Computed properties of BaSrO8 (P2/m)

This crystal was built from CaO4 (P2/m) by replacing Ca by Sr, then making a 1 + 1 superlattice of Sr and Ba (100) planes.

PBEsol: plane-wave DFT (VASP), gave the structure
SevenNet-0: machine-learned potential, relaxed for itself

Computing times, on virtual CPUs of a shared Intel Xeon server
Method | k-points | One run
PBEsol (VASP) | 9×5×4 | not given
SCAN+rVV10 (VASP) | 9×5×4 | not given
r2SCAN (GPAW) | 9×5×4 | 11 min on 6 CPUs
SevenNet-0 | n/a | under 1 s on 1 CPU
One run is the wall time to compute the 10-atom cell from scratch, at fixed geometry with those k-points, plus any analysis of its bands, orbitals and charges, which differs between methods.

The density of states is a broadened average over interpolated bands, and can be 20% or more from the value at the Fermi level itself.

The crystal is monoclinic (P2/m). Its primitive cell in extended XYZ format, in Å:
10
Lattice="3.6178 0 0 0 6.1143 -0.2028 0 0.3017 7.1193" pbc="T T T"
O 0 3.44 0.404
O 0 3.643 3.912
O 0 2.773 3.005
O 0 2.976 6.513
O 1.809 0.821 1.839
O 1.809 0.933 5.192
O 1.809 5.483 1.725
O 1.809 5.595 5.077
Ba 0 0 0
Sr 0 0.151 3.56

At 0 K, SevenNet-0 finds a vibration that is very soft or unstable.

Method | Formation energy (eV/atom) | Volume per atom (Å³) | Density of states within 0.4 eV of E_F (states/eV per atom)
PBEsol | −1.041 | 15.77 | 1.12
SevenNet-0 | −1.103 | 18.59 | n/a

It has no band gap in PBEsol, and the states at the Fermi level are mainly O p. The hybrid HSE06 in the program VASP has no result, as it failed a test of convergence.